Relaxed structures: TaW2Mo2C5

In TaW2Mo2C5, every Ta atom was replaced by Ti, Zr or Nb. Each began in the structure of TaW2Mo2C5, and the atoms and the lattice relaxed within its symmetry.

TaW2Mo2C5 (P3m1), relaxed in r2SCAN (our DFT code):
{"group": "P3m1", "cell": {"a": 2.934, "c": 14.198}, "sites": [["C", "1c", "2/3", "1/3", 0.0945], ["C", "1c", "2/3", "1/3", 0.3059], ["C", "1c", "2/3", "1/3", 0.5021], ["C", "1c", "2/3", "1/3", 0.6999], ["C", "1c", "2/3", "1/3", 0.8978], ["Mo", "1a", 0, 0, 0.4015], ["Mo", "1a", 0, 0, 0.7994], ["Ta", "1a", 0, 0, 0.2003], ["W", "1a", 0, 0, 0.6005], ["W", "1a", 0, 0, 0.9982]]}

TaW2Mo2C5 (P3m1), relaxed in OFR2 (VASP):
{"group": "P3m1", "cell": {"a": 2.931, "c": 14.219}, "sites": [["C", "1c", "2/3", "1/3", 0.0945], ["C", "1c", "2/3", "1/3", 0.306], ["C", "1c", "2/3", "1/3", 0.5019], ["C", "1c", "2/3", "1/3", 0.7], ["C", "1c", "2/3", "1/3", 0.8976], ["Mo", "1a", 0, 0, 0.4016], ["Mo", "1a", 0, 0, 0.7993], ["Ta", "1a", 0, 0, 0.2003], ["W", "1a", 0, 0, 0.6005], ["W", "1a", 0, 0, 0.9982]]}

TaW2Mo2C5 (P3m1), relaxed in SCAN (VASP):
{"group": "P3m1", "cell": {"a": 2.925, "c": 14.18}, "sites": [["C", "1c", "2/3", "1/3", 0.0947], ["C", "1c", "2/3", "1/3", 0.3055], ["C", "1c", "2/3", "1/3", 0.5021], ["C", "1c", "2/3", "1/3", 0.6998], ["C", "1c", "2/3", "1/3", 0.898], ["Mo", "1a", 0, 0, 0.4014], ["Mo", "1a", 0, 0, 0.7994], ["Ta", "1a", 0, 0, 0.2002], ["W", "1a", 0, 0, 0.6005], ["W", "1a", 0, 0, 0.9984]]}

TiW2Mo2C5 (P3m1), spin-polarized, relaxed in PBEsol (our DFT code):
{"group": "P3m1", "cell": {"a": 2.908, "c": 14.009}, "sites": [["C", "1c", "2/3", "1/3", 0.0974], ["C", "1c", "2/3", "1/3", 0.3031], ["C", "1c", "2/3", "1/3", 0.4999], ["C", "1c", "2/3", "1/3", 0.7001], ["C", "1c", "2/3", "1/3", 0.8994], ["Mo", "1a", 0, 0, 0.398], ["Mo", "1a", 0, 0, 0.8004], ["Ti", "1a", 0, 0, 0.2005], ["W", "1a", 0, 0, 0.0018], ["W", "1a", 0, 0, 0.5994]]}

TiW2Mo2C5 (P3m1), spin-polarized, relaxed in OFR2 (VASP):
{"group": "P3m1", "cell": {"a": 2.923, "c": 14.082}, "sites": [["C", "1c", "2/3", "1/3", 0.0973], ["C", "1c", "2/3", "1/3", 0.3032], ["C", "1c", "2/3", "1/3", 0.5001], ["C", "1c", "2/3", "1/3", 0.7], ["C", "1c", "2/3", "1/3", 0.8993], ["Mo", "1a", 0, 0, 0.398], ["Mo", "1a", 0, 0, 0.8004], ["Ti", "1a", 0, 0, 0.2005], ["W", "1a", 0, 0, 0.0018], ["W", "1a", 0, 0, 0.5993]]}

TiW2Mo2C5 (P3m1), spin-polarized, relaxed in SCAN (VASP):
{"group": "P3m1", "cell": {"a": 2.919, "c": 14.06}, "sites": [["C", "1c", "2/3", "1/3", 0.0966], ["C", "1c", "2/3", "1/3", 0.3035], ["C", "1c", "2/3", "1/3", 0.5008], ["C", "1c", "2/3", "1/3", 0.6999], ["C", "1c", "2/3", "1/3", 0.8994], ["Mo", "1a", 0, 0, 0.3982], ["Mo", "1a", 0, 0, 0.8004], ["Ti", "1a", 0, 0, 0.2], ["W", "1a", 0, 0, 0.0016], ["W", "1a", 0, 0, 0.5996]]}

ZrW2Mo2C5 (P3m1), relaxed in PBEsol (our DFT code):
{"group": "P3m1", "cell": {"a": 2.942, "c": 14.261}, "sites": [["C", "1c", "2/3", "1/3", 0.0872], ["C", "1c", "2/3", "1/3", 0.3133], ["C", "1c", "2/3", "1/3", 0.5046], ["C", "1c", "2/3", "1/3", 0.7], ["C", "1c", "2/3", "1/3", 0.8949], ["Mo", "1a", 0, 0, 0.4045], ["Mo", "1a", 0, 0, 0.7982], ["W", "1a", 0, 0, 0.6016], ["W", "1a", 0, 0, 0.9953], ["Zr", "1a", 0, 0, 0.2004]]}

ZrW2Mo2C5 (P3m1), relaxed in OFR2 (VASP):
{"group": "P3m1", "cell": {"a": 2.959, "c": 14.327}, "sites": [["C", "1c", "2/3", "1/3", 0.0872], ["C", "1c", "2/3", "1/3", 0.3132], ["C", "1c", "2/3", "1/3", 0.5048], ["C", "1c", "2/3", "1/3", 0.7], ["C", "1c", "2/3", "1/3", 0.8948], ["Mo", "1a", 0, 0, 0.4044], ["Mo", "1a", 0, 0, 0.7983], ["W", "1a", 0, 0, 0.6016], ["W", "1a", 0, 0, 0.9954], ["Zr", "1a", 0, 0, 0.2004]]}

ZrW2Mo2C5 (P3m1), relaxed in SCAN (VASP):
{"group": "P3m1", "cell": {"a": 2.956, "c": 14.297}, "sites": [["C", "1c", "2/3", "1/3", 0.087], ["C", "1c", "2/3", "1/3", 0.3132], ["C", "1c", "2/3", "1/3", 0.5052], ["C", "1c", "2/3", "1/3", 0.6997], ["C", "1c", "2/3", "1/3", 0.895], ["Mo", "1a", 0, 0, 0.4045], ["Mo", "1a", 0, 0, 0.7982], ["W", "1a", 0, 0, 0.6016], ["W", "1a", 0, 0, 0.9953], ["Zr", "1a", 0, 0, 0.2003]]}

NbW2Mo2C5 (P3m1), relaxed in PBEsol (our DFT code):
{"group": "P3m1", "cell": {"a": 2.917, "c": 14.152}, "sites": [["C", "1c", "2/3", "1/3", 0.0942], ["C", "1c", "2/3", "1/3", 0.3064], ["C", "1c", "2/3", "1/3", 0.5018], ["C", "1c", "2/3", "1/3", 0.7001], ["C", "1c", "2/3", "1/3", 0.8976], ["Mo", "1a", 0, 0, 0.4016], ["Mo", "1a", 0, 0, 0.7993], ["Nb", "1a", 0, 0, 0.2003], ["W", "1a", 0, 0, 0.6005], ["W", "1a", 0, 0, 0.9982]]}

NbW2Mo2C5 (P3m1), relaxed in OFR2 (VASP):
{"group": "P3m1", "cell": {"a": 2.931, "c": 14.219}, "sites": [["C", "1c", "2/3", "1/3", 0.0943], ["C", "1c", "2/3", "1/3", 0.3063], ["C", "1c", "2/3", "1/3", 0.5019], ["C", "1c", "2/3", "1/3", 0.7001], ["C", "1c", "2/3", "1/3", 0.8976], ["Mo", "1a", 0, 0, 0.4015], ["Mo", "1a", 0, 0, 0.7994], ["Nb", "1a", 0, 0, 0.2003], ["W", "1a", 0, 0, 0.6005], ["W", "1a", 0, 0, 0.9983]]}

NbW2Mo2C5 (P3m1), relaxed in SCAN (VASP):
{"group": "P3m1", "cell": {"a": 2.928, "c": 14.191}, "sites": [["C", "1c", "2/3", "1/3", 0.0939], ["C", "1c", "2/3", "1/3", 0.3064], ["C", "1c", "2/3", "1/3", 0.5024], ["C", "1c", "2/3", "1/3", 0.6997], ["C", "1c", "2/3", "1/3", 0.8978], ["Mo", "1a", 0, 0, 0.4016], ["Mo", "1a", 0, 0, 0.7992], ["Nb", "1a", 0, 0, 0.2003], ["W", "1a", 0, 0, 0.6005], ["W", "1a", 0, 0, 0.9982]]}

ZrW2Mo2C5 (P3m1), held on the lattice of TaW2Mo2C5, relaxed in r2SCAN (our DFT code):
{"group": "P3m1", "cell": {"a": 2.934, "c": 14.198}, "sites": [["C", "1c", "2/3", "1/3", 0.0876], ["C", "1c", "2/3", "1/3", 0.3126], ["C", "1c", "2/3", "1/3", 0.5046], ["C", "1c", "2/3", "1/3", 0.6999], ["C", "1c", "2/3", "1/3", 0.8952], ["Mo", "1a", 0, 0, 0.4042], ["Mo", "1a", 0, 0, 0.7983], ["W", "1a", 0, 0, 0.6015], ["W", "1a", 0, 0, 0.9955], ["Zr", "1a", 0, 0, 0.2004]]}

ZrW2Mo2C5 (P3m1), held on the lattice of TaW2Mo2C5, relaxed in PBEsol (our DFT code):
{"group": "P3m1", "cell": {"a": 2.916, "c": 14.149}, "sites": [["C", "1c", "2/3", "1/3", 0.0878], ["C", "1c", "2/3", "1/3", 0.3128], ["C", "1c", "2/3", "1/3", 0.5043], ["C", "1c", "2/3", "1/3", 0.7001], ["C", "1c", "2/3", "1/3", 0.895], ["Mo", "1a", 0, 0, 0.4043], ["Mo", "1a", 0, 0, 0.7983], ["W", "1a", 0, 0, 0.6015], ["W", "1a", 0, 0, 0.9955], ["Zr", "1a", 0, 0, 0.2005]]}

ZrW2Mo2C5 (P3m1), held on the lattice of TaW2Mo2C5, relaxed in OFR2 (VASP):
{"group": "P3m1", "cell": {"a": 2.931, "c": 14.219}, "sites": [["C", "1c", "2/3", "1/3", 0.0878], ["C", "1c", "2/3", "1/3", 0.3127], ["C", "1c", "2/3", "1/3", 0.5044], ["C", "1c", "2/3", "1/3", 0.7001], ["C", "1c", "2/3", "1/3", 0.895], ["Mo", "1a", 0, 0, 0.4043], ["Mo", "1a", 0, 0, 0.7983], ["W", "1a", 0, 0, 0.6015], ["W", "1a", 0, 0, 0.9955], ["Zr", "1a", 0, 0, 0.2004]]}

ZrW2Mo2C5 (P3m1), held on the lattice of TaW2Mo2C5, relaxed in SCAN (VASP):
{"group": "P3m1", "cell": {"a": 2.925, "c": 14.18}, "sites": [["C", "1c", "2/3", "1/3", 0.0877], ["C", "1c", "2/3", "1/3", 0.3126], ["C", "1c", "2/3", "1/3", 0.5047], ["C", "1c", "2/3", "1/3", 0.6998], ["C", "1c", "2/3", "1/3", 0.8952], ["Mo", "1a", 0, 0, 0.4043], ["Mo", "1a", 0, 0, 0.7983], ["W", "1a", 0, 0, 0.6015], ["W", "1a", 0, 0, 0.9954], ["Zr", "1a", 0, 0, 0.2004]]}
